Triclinic Ta2Nb2As5P3 from first principles

Ta2Nb2As5P3 was derived from TaNbAs4 (Cm) by replacing 37.5% of the As by P in an ordered pattern.

Method
r2SCAN: meta-GGA DFT (our DFT code), gave the structure
PBEsol: plane-wave DFT (our DFT code), relaxed for itself
SevenNet-0: machine-learned potential, relaxed for itself

Computing times, on virtual CPUs of a shared AMD EPYC server
Method | k-points | One run
r2SCAN (our DFT code) | 6×4×4 | 3.8 min on 1 CPU
PBEsol (our DFT code) | 6×4×4 | 2.4 min on 1 CPU
r2SCAN+rVV10+SOC (our DFT code) | 6×4×4 | 4.6 min on 4 CPUs
HSE06 (our DFT code) | 4×3×3 | 2.4 min on 2 CPUs
HISS (our DFT code) | 4×3×3 | 2.3 min on 2 CPUs
SevenNet-0 | n/a | under 1 s on 1 CPU
One run is the wall time to compute the 12-atom cell from scratch, at fixed geometry with those k-points, plus any analysis of its bands, orbitals and charges, which differs between methods. Semilocal runs correct the energies, forces and stresses of HSE06 (our DFT code) and HISS (our DFT code) for a coarse k-mesh, and a single run's time leaves them out.

The formation energy's elemental references include orthorhombic P.

Structure
data_Ta2Nb2As5P3
_symmetry_space_group_name_H-M 'P1'
_symmetry_Int_Tables_number 1
_cell_length_a 4.892
_cell_length_b 6.737
_cell_length_c 6.987
_cell_angle_alpha 103.95
_cell_angle_beta 91.45
_cell_angle_gamma 110.13
loop_
_atom_site_label
_atom_site_fract_x
_atom_site_fract_y
_atom_site_fract_z
As1 0.3633 0.672 0.3297
P1 0.3559 0.1722 0.3312
As2 0.8703 0.7877 0.2758
As3 0.8499 0.2813 0.2771
P2 0.8313 0.1335 0.7045
P3 0.8339 0.6349 0.7036
As4 0.4167 0.3319 0.9097
As5 0.4182 0.8311 0.9077
Nb1 0.2393 0.9644 0.6073
Nb2 0.2373 0.4581 0.6061
Ta1 0.0022 0.0011 0.9998
Ta2 0.9973 0.4977 0.9958

Properties
Property | Method and value
Formation energy (eV/atom) | r2SCAN gives −0.628, PBEsol gives −0.626, SevenNet-0 gives −0.553
Volume per atom (Å³) | r2SCAN gives 17.36, PBEsol gives 16.92, SevenNet-0 gives 17.73
Bulk modulus (GPa) | PBEsol gives 152, SevenNet-0 gives 136
Shear modulus (GPa) | PBEsol gives 105, SevenNet-0 gives 42

It has no band gap in r2SCAN. GAM in the program VASP disagrees on the formation energy, giving −0.190 eV/atom.

Stability
At 0 K, r2SCAN finds no imaginary vibration at the zone centre. Its r2SCAN energy of mixing from TaNbAs4 and TaNbP4 in the Cm structure is +20 meV/atom.